Monoclinic Ga2Si2O7 from first principles

Ga2Si2O7 was derived from Al2Si2O7 (C2/c) by replacing Al by Ga.

VASP relaxed the cell in PBEsol, with PBE PAW potentials (O, Si, Ga_d), a 520 eV cutoff, Gaussian smearing of 0.02 eV. That geometry also served for the hybrid HSE06@PBE (GPAW). A copy was also relaxed with the machine-learned potential MACE-MPA-0.

Computing times, on virtual CPUs of a shared server
Method | k-points | One run
PBEsol (VASP) | 5×5×3 | not given
TPSS (VASP) | 5×5×3 | not given
HSE06@PBE (GPAW) | 3×3×2 | 2.6 min on 8 CPUs
MACE-MPA-0 | n/a | 1 s on 1 CPU
One run is the wall time to compute the 22-atom cell from scratch, at fixed geometry with those k-points, plus any analysis of its bands, orbitals and charges, which differs between methods.

Property | Method and value
Band gap (eV) | PBEsol gives 3.90, HSE06@PBE gives 5.83
Formation energy (eV/atom) | PBEsol gives −2.436, MACE-MPA-0 gives −2.498
Volume per atom (Å³) | PBEsol gives 11.12, MACE-MPA-0 gives 11.43
Bulk modulus (GPa) | MACE-MPA-0 gives 114
Harmonic-mean electron mass (m_e) | PBEsol gives 0.389

In PBEsol the gap is direct; the valence edge is mainly O p; the conduction edge is mainly O s and Ga s.

At 0 K, PBEsol finds no imaginary vibration at the zone centre.

{"space_group": "C2/c (No. 15)", "abc_angstrom": [6.971, 7.94, 9.431], "angles": [90, 110.47, 90], "sites": [["O", "8f", 0.3408, 0.1678, 0.3982], ["O", "8f", 0.2474, 0.3402, 0.1102], ["O", "4e", 0, 0.4482, 0.25], ["O", "8f", 0.1032, 0.0189, 0.1374], ["Ga", "8f", 0.4562, 0.3199, 0.0215], ["Si", "8f", 0.3039, 0.0007, 0.2963]]}

Ga has 5 O at 1.81 to 1.99 Å; Si has 4 O at 1.61 to 1.66 Å.